Computed properties of Zr3Ga3Al (C2/m)

The starting structure is a calculated one from the Alexandria database (agm005942675).

How was it computed?
Structure relaxed by r2SCAN in our DFT code. Also run on that structure: the hybrid HSE06 (our DFT code). Relaxed separately: PBEsol (our DFT code) and the machine-learned potential PET-MAD-S 1.6.

Computing times, on virtual CPUs of a shared AMD EPYC server
Method | k-points | One run
r2SCAN (our DFT code) | 9×9×3 | 1.8 min on 2 CPUs
r2SCAN (VASP) | 9×9×3 | not given
PBEsol (our DFT code) | 9×9×3 | 84 s on 1 CPU
MS-B86bl (VASP) | 9×9×3 | not given
r2SCAN+D3(BJ)-ATM (our DFT code) | 9×9×3 | 2.1 min on 8 CPUs
HSE06 (our DFT code) | 9×9×3 | 2.5 min on 12 CPUs
PET-MAD-S 1.6 | n/a | under 1 s on 1 CPU
One run is the wall time to compute the 14-atom cell from scratch, at fixed geometry with those k-points, plus any analysis of its bands, orbitals and charges, which differs between methods.

HSE06 tends to make a metal's bands too wide and its moments too large, so a GGA is often nearer to measurement. The density of states is a broadened average over interpolated bands, and can be 20% or more from the value at the Fermi level itself.

Where are the atoms?
data_Zr3Ga3Al
_symmetry_space_group_name_H-M 'C2/m'
_symmetry_Int_Tables_number 12
_cell_length_a 10.323
_cell_length_b 3.972
_cell_length_c 13.406
_cell_angle_alpha 90
_cell_angle_beta 108.93
_cell_angle_gamma 90
loop_
_atom_site_label
_atom_site_fract_x
_atom_site_fract_y
_atom_site_fract_z
Al1 0.2708 0 0.6176
Ga1 0.3716 0 0.4575
Ga2 0.6142 0 0.0751
Ga3 0.5132 0 0.2229
Zr1 0.0112 0 0.3736
Zr2 0.8897 0 0.0753
Zr3 0.2404 0 0.2262

What does the calculation predict?
Property | r2SCAN | HSE06 | PBEsol | PET-MAD-S 1.6
Formation energy (eV/atom) | −0.686 | n/a | −0.646 | −0.679
Volume per atom (Å³) | 18.57 | n/a | 18.17 | 18.65
Bulk modulus (GPa) | n/a | n/a | 122 | 111
Density of states within 0.4 eV of E_F (states/eV per atom) | 0.46 | 0.38 | 0.51 | n/a
Shear modulus (GPa) | n/a | n/a | 75 | 69
Debye temperature from elasticity (K) | n/a | n/a | 421 | 407

It has no band gap in r2SCAN, and the states at the Fermi level are mainly Zr d. It has none in HSE06 either.

What is known of its stability?
At 0 K, PBEsol finds no imaginary vibration at the zone centre.